Computed properties of Pb8SSe3Te4 (C2/m)

The starting structure is that of Pb2SeTe (R-3m), with 1/4 of the Se replaced by S in one ordered arrangement.

Method
The geometry is from PBEsol (420 eV cutoff) under symmetry constraints. Values from the machine-learned potential PET-MAD-S 1.6 follow a separate relaxation.

Computing times, on virtual CPUs of a shared Intel Xeon (Granite Rapids) server
Method | k-points | One run
PBEsol | 4×4×4 | 1.7 min on 4 CPUs
r2SCAN | 4×4×4 | 2.7 min on 2 CPUs
PET-MAD-S 1.6 | n/a | under 1 s on 1 CPU
One run is the wall time to compute the 16-atom cell from scratch, at fixed geometry with those k-points, plus any analysis of its bands, orbitals and charges, which differs between methods.

The formation energy's elemental references include the S8 molecule.

Structure
The crystal is monoclinic (C2/m). Its primitive cell in extended XYZ format, in Å:
16
Lattice="7.6445 -4.4164 0.0001 7.6445 4.4164 0.0001 -2.5505 0 7.2131" pbc="T T T"
S -1.275 0 3.607
Se 7.644 -2.214 0
Se 7.644 2.214 0
Se 6.369 0 3.607
Te 2.547 -2.208 3.607
Te 2.547 2.208 3.607
Te 3.82 0 0.052
Te 8.919 0 7.161
Pb 7.514 -2.256 5.346
Pb 5.224 2.256 1.868
Pb 7.514 2.256 5.346
Pb 5.224 -2.256 1.868
Pb 8.814 0 1.751
Pb 11.624 0 5.412
Pb 1.115 0 1.802
Pb 3.924 0 5.462

Stability
The polar vibrations of monochalcogenides of Ge, Sn or Pb are sensitive to the pseudopotential, the basis and, with a narrow gap or none, the k-mesh. Under one functional, two programs can differ on them by tens of cm⁻¹, and even on whether the cell is stable, so a difference between methods needn't come from the functional. At 0 K, PBEsol finds no imaginary vibration at the zone centre.

Properties
Formation energy (eV/atom): PBEsol gives −0.450, PET-MAD-S 1.6 gives −0.594
Bulk modulus (GPa): PBEsol gives 50, PET-MAD-S 1.6 gives 44
Shear modulus (GPa): PBEsol gives 28, PET-MAD-S 1.6 gives 22

The tight-binding model GFN1-xTB disagrees on the bulk modulus, giving 99 GPa.